Tetragonal HfZrTa2O8 from first principles

HfZrTa2O8 was modelled from HfZr3O8 (I-42m; itself made from ZrO2 by substitution) by replacing 66.7% of the Zr by Ta in an ordered pattern.

How was it computed?
PBEsol: plane-wave DFT (VASP), gave the structure
MACE-MPA-0: machine-learned potential, relaxed for itself

Computing times, on virtual CPUs of a shared server
Method | k-points | One run
PBEsol (VASP) | 9×9×9 | 4.4 min on 4 CPUs
MACE-MPA-0 | n/a | under 1 s on 1 CPU
One run is the wall time to compute the 12-atom cell from scratch, at fixed geometry with those k-points, plus any analysis of its bands, orbitals and charges, which differs between methods.

A machine-learned potential finds that this structure, once disturbed, distorts and gains at least 65 meV per atom. The density of states is a broadened average over interpolated bands, and can be 20% or more from the value at the Fermi level itself. The orbitals' densities at the program's own Fermi level add up to more than the PBEsol density of states. Two such values in three are over 10% too low, and some by half.

Where are the atoms?
data_HfZrTa2O8
_symmetry_space_group_name_H-M 'I-4'
_symmetry_Int_Tables_number 82
_cell_length_a 5.042
_cell_length_b 5.042
_cell_length_c 10.175
_cell_angle_alpha 90
_cell_angle_beta 90
_cell_angle_gamma 90
loop_
_atom_site_label
_atom_site_fract_x
_atom_site_fract_y
_atom_site_fract_z
O1 0.2203 0.2438 0.3502
O2 0.2525 0.2267 0.0986
Ta1 0 0 0
Zr1 0.5 0 0.25
Ta2 0 0.5 0.25
Hf1 0 0 0.5

What does the calculation predict?
Property | Method and value
Formation energy (eV/atom) | PBEsol gives −2.990, MACE-MPA-0 gives −3.094
Volume per atom (Å³) | PBEsol gives 10.78, MACE-MPA-0 gives 11.46
Density of states within 0.4 eV of E_F (states/eV per atom) | PBEsol gives 0.61

It has no band gap in PBEsol, and the states at the Fermi level are mainly Ta d.

What is known of its stability?
At 0 K, MACE-MPA-0 finds it unstable, with imaginary vibration at the zone centre (down to 73i cm⁻¹).